Relaxed structures: ScFeGe

Films of ScFeGe were cut with (001) or (100) faces. Each has the bulk's composition, and bare surfaces. Indices refer to the conventional cell of the ordered crystal (I4/mmm). The in-plane lattice was held at the bulk's, and all atoms relaxed.

The (001) surface of ScFeGe (I4/mmm), 12.5 Å film, spin-polarized, relaxed in PBEsol:
12
Lattice="3.8768 0 0 0 3.8768 0 0 0 22.9181" pbc="T T F"
Sc 1.938 1.938 6.592
Ge 0 0 6.849
Fe 1.938 0 8.343
Fe 0 1.938 8.343
Ge 0 0 9.791
Sc 1.938 1.938 10.168
Sc 0 0 12.75
Ge 1.938 1.938 13.127
Fe 1.938 0 14.575
Fe 0 1.938 14.575
Ge 1.938 1.938 16.069
Sc 0 0 16.326

The (100) surface of ScFeGe (I4/mmm), 7.8 Å film, spin-polarized, relaxed in PBEsol:
24
Lattice="3.8768 0 0 0 12.4875 0 0 0 18.8126" pbc="T T F"
Ge 1.938 1.368 6.5
Sc 1.938 4.379 6.478
Sc 1.938 8.108 6.478
Ge 1.938 11.12 6.5
Fe 0 6.244 6.648
Fe 0 0 6.704
Fe 1.938 6.244 8.269
Ge 0 4.673 8.416
Ge 0 7.815 8.416
Sc 0 1.863 8.47
Sc 0 10.625 8.47
Fe 1.938 0 8.57
Fe 0 6.244 10.243
Sc 1.938 4.381 10.343
Sc 1.938 8.106 10.343
Ge 1.938 1.571 10.397
Ge 1.938 10.916 10.397
Fe 0 0 10.544
Fe 1.938 6.244 12.109
Fe 1.938 0 12.164
Sc 0 1.864 12.335
Ge 0 4.876 12.313
Ge 0 7.611 12.313
Sc 0 10.623 12.335
